Relaxed structures: Nb2O5

In Nb2O5, one Nb atom in 8 was replaced by Li, Co or Ni. All runs used one cell of 28 atoms, in which the atoms and the lattice relaxed.

Co substituting for Nb in Nb2O5 (P-1), 1 in 8, spin-polarized, relaxed in r2SCAN:
28
Lattice="6.3508 1.8985 3.9753 -6.4636 -1.8971 3.9692 0.0538 -7.5834 -3.9736" pbc="T T T"
O -1.87 -7.583 -2.03
Nb -1.865 -7.607 -0.252
Nb -1.895 -3.801 -0.27
Nb 4.593 -5.672 -0.247
O -4.021 -7.624 0.006
O -2.395 -5.696 -0.015
O 2.337 -5.707 0.03
O -0.02 -3.767 -0.009
O 4.012 -3.795 -0.01
O 0.029 0.008 0.039
Nb 1.861 -3.743 0.272
O 1.918 -0.002 1.758
O -1.883 -7.579 1.935
O -1.95 -3.791 1.917
O 4.436 -1.893 1.932
O -4.54 -5.705 2.048
O 1.856 -3.775 2.05
Nb -1.949 -3.776 3.697
O 0.021 0.023 3.936
O -0.069 -3.86 3.982
O -4.107 -3.758 3.963
O -2.349 -1.893 3.953
O 2.265 -1.866 4.008
O 3.941 0.012 3.963
Co -4.606 -1.895 4.099
Nb 1.802 -3.85 4.247
Nb 1.835 0.015 4.407
O 1.788 0.013 6.186

Co substituting for Nb in Nb2O5 (P-1), 1 in 8, spin-polarized, relaxed in PBEsol (doubtful: it relaxed to a cell whose proportions differ from the given one's by over 8%):
28
Lattice="6.3389 1.8994 3.9446 -6.4491 -1.8979 3.9346 0.0535 -7.5902 -3.9411" pbc="T T T"
O -1.863 -7.591 -2.02
Nb -1.87 -7.611 -0.226
Nb 4.595 -5.68 -0.222
Nb -1.891 -3.803 -0.25
O -4.02 -7.613 0
O -2.385 -5.7 -0.017
O 2.34 -5.713 0.026
O -0.017 -3.786 -0.009
O 4.015 -3.798 -0.009
O 0.031 0.007 0.025
Nb 1.866 -3.755 0.249
O 1.898 -0.002 1.77
O -1.886 -7.588 1.906
O -1.945 -3.792 1.895
O 4.428 -1.895 1.909
O -4.524 -5.706 2.037
O 1.859 -3.788 2.042
Nb -1.953 -3.779 3.687
O -4.1 -3.778 3.93
O -2.389 -1.893 3.923
O 0.014 0.008 3.908
O 3.942 0.009 3.929
O -0.071 -3.821 3.951
O 2.271 -1.87 3.971
Co -4.575 -1.894 4.067
Nb 1.802 -3.845 4.191
Nb 1.838 0.015 4.344
O 1.799 0.011 6.128

Ni substituting for Nb in Nb2O5 (P-1), 1 in 8, spin-polarized, relaxed in r2SCAN:
28
Lattice="6.2841 1.9396 3.9596 -6.3989 -1.9336 3.9564 0.0425 -7.6986 -3.9639" pbc="T T T"
O -1.896 -7.721 -2.011
Nb -1.881 -3.848 -0.267
Nb -1.93 -7.68 -0.231
Nb 4.621 -5.78 -0.221
O -4.018 -7.628 0.013
O -2.348 -5.767 -0.015
O 2.324 -5.822 0.005
O -0.022 -3.911 -0.024
O 4.04 -3.874 -0.02
O 0.084 -0.02 0.129
Nb 1.859 -3.841 0.25
O 1.973 0.001 1.758
O -1.803 -7.748 1.933
O -1.966 -3.842 1.909
O 4.341 -1.883 1.915
O -4.486 -5.789 2.034
O 1.842 -3.847 2.037
Nb -2.004 -3.872 3.687
O -4.086 -3.933 3.938
O -2.535 -1.915 3.929
O 0.004 0.009 3.885
O -0.126 -3.728 3.979
Ni -4.455 -1.931 4.028
O 2.232 -1.854 3.985
O 3.937 0.011 3.961
Nb 1.745 -3.851 4.211
Nb 1.811 0.031 4.372
O 1.746 0.033 6.163

Ni substituting for Nb in Nb2O5 (P-1), 1 in 8, spin-polarized, relaxed in PBEsol (doubtful: it relaxed to a cell whose proportions differ from the given one's by over 8%):
28
Lattice="6.2884 1.9362 3.9296 -6.3953 -1.9319 3.9144 0.0398 -7.6918 -3.9263" pbc="T T T"
O -1.88 -7.718 -1.996
Nb -1.936 -7.675 -0.198
Nb 4.618 -5.777 -0.186
Nb -1.88 -3.845 -0.241
O -4.02 -7.623 -0.006
O -2.354 -5.763 -0.017
O 2.339 -5.812 0.009
O -0.019 -3.922 -0.026
O 4.04 -3.866 -0.015
O 0.081 -0.016 0.095
Nb 1.866 -3.841 0.22
O 1.953 0 1.78
O -1.82 -7.739 1.905
O -1.956 -3.837 1.885
O 4.352 -1.887 1.897
O -4.485 -5.786 2.012
O 1.843 -3.84 2.02
Nb -2.003 -3.867 3.678
O -4.08 -3.927 3.89
O -0.121 -3.719 3.94
O -2.535 -1.915 3.903
O 2.241 -1.86 3.948
O -0.002 0.011 3.868
O 3.95 0.007 3.931
Ni -4.454 -1.926 4.011
Nb 1.75 -3.848 4.145
Nb 1.82 0.027 4.302
O 1.765 0.028 6.1
